GeGa2Sb2Se7 (P3m1)

GeGa2Sb2Se7 was built from GeBi2Sb2Te7 (P3m1; itself made from GeBi4Te7 by substitution) by replacing Bi by Ga, then replacing Te by Se.

Our DFT code relaxed the cell in r2SCAN+rVV10, with our DFT code's soft PAW datasets, plane waves to 500 eV, Gaussian smearing of 0.1 eV. That geometry also served for the hybrid HSE06 (our DFT code). A copy was also relaxed with rVV10 (our DFT code).

Computing times, on virtual CPUs of a shared Intel Xeon (Granite Rapids) server
Method | k-points | One run
r2SCAN+rVV10 (our DFT code) | 9×9×2 | 2 min on 4 CPUs
r2SCAN+rVV10 (VASP) | 9×9×2 | not given
rVV10 (our DFT code) | 9×9×2 | 3 min on 2 CPUs
r2SCAN (our DFT code) | 9×9×2 | 2.5 min on 1 CPU
HSE06 (our DFT code) | 5×5×1 | 3.4 min on 2 CPUs
One run is the wall time to compute the 12-atom cell from scratch, at fixed geometry with those k-points, plus any analysis of its bands, orbitals and charges, which differs between methods.

A machine-learned potential finds that this structure, once disturbed, distorts and gains at least 6 meV per atom. The HSE06 k-mesh misses a band edge, which was reached by a step of 0.46 eV along the r2SCAN+rVV10 bands.

The crystal is trigonal (P3m1). Its primitive cell in POSCAR format:
GeGa2Sb2Se7
1.0
1.9395 -3.3592 0
-3.8789 0 0
0 0 -22.0721
Ge Sb Se Ga
1 2 7 2
Direct
0 0 0.9937
0.3333 0.6667 0.1555
0.6667 0.3333 0.5806
0.6667 0.3333 0.0658
0 0 0.4925
0 0 0.2277
0 0 0.7889
0.3333 0.6667 0.9203
0.3333 0.6667 0.6526
0.6667 0.3333 0.3628
0.3333 0.6667 0.4171
0.6667 0.3333 0.8425

Ga has 6 Se at 2.53 to 2.82 Å; Ge has 6 Se at 2.75 to 2.76 Å; Sb has 6 Se at 2.75 to 2.99 Å.

Property | r2SCAN+rVV10 | HSE06 | rVV10
Band gap (eV) | 0.15 | 0.39 | 0.02
Formation energy (eV/atom) | −0.349 | n/a | −0.301
Volume per atom (Å³) | 23.97 | n/a | 25.18